LaBrClI (Pm)

This crystal was derived from LaBr2I (P21/m) by replacing 50% of the Br by Cl in an ordered pattern.

Method
r2SCAN: meta-GGA DFT (our DFT code), gave the structure
HSE06: hybrid DFT (Quantum ESPRESSO), at the r2SCAN geometry
PBEsol: plane-wave DFT (our DFT code), relaxed for itself

Computing times, on virtual CPUs of a shared AMD EPYC server
Method | k-points | One run
r2SCAN (our DFT code) | 3×5×3 | 66 s on 1 CPU
PBEsol (our DFT code) | 3×5×3 | 25 s on 1 CPU
r2SCAN+D4 (our DFT code) | 3×5×3 | 32 s on 1 CPU
HSE06 (Quantum ESPRESSO) | 2×3×2 | not given
DD-RSH-CAM (VASP) | 2×3×2 | not given
One run is the wall time to compute the 8-atom cell from scratch, at fixed geometry with those k-points, plus any analysis of its bands, orbitals and charges, which differs between methods. One run of DD-RSH-CAM (VASP) leaves out the run for its permittivity.

Spin-orbit coupling is left out of the properties listed below, though the crystal holds I. The formation energy's elemental references include the Br2 molecule and the I2 molecule.

Structure
data_LaBrClI
_symmetry_space_group_name_H-M 'Pm'
_symmetry_Int_Tables_number 6
_cell_length_a 7.675
_cell_length_b 4.528
_cell_length_c 8.241
_cell_angle_alpha 90
_cell_angle_beta 115.22
_cell_angle_gamma 90
loop_
_atom_site_label
_atom_site_fract_x
_atom_site_fract_y
_atom_site_fract_z
Cl1 0.0807 0.5 0.6668
Br1 0.8905 0 0.3092
Cl2 0.6024 0.5 0.4268
Br2 0.3951 0 0.6004
I1 0.7769 0.5 0.9273
I2 0.2457 0 0.0735
La1 0.1787 0.5 0.3385
La2 0.83 0 0.6576

Properties
Method | Band gap (eV) | Formation energy (eV/atom) | Volume per atom (Å³) | Mean static permittivity
r2SCAN | 2.99 | −2.391 | 32.39 | 10.1
HSE06 | 4.03 | n/a | n/a | n/a
PBEsol | 2.63 | −2.162 | 30.72 | 10.0

In r2SCAN the valence edge is mainly I p; the conduction edge is mainly La f. LDA in the program GPAW has no result, as it didn't converge within the allowed steps.

Stability
At 0 K, r2SCAN finds no imaginary vibration at the zone centre. Its r2SCAN energy of mixing from LaBr2I and LaCl2I in the P21/m structure is +6 meV/atom.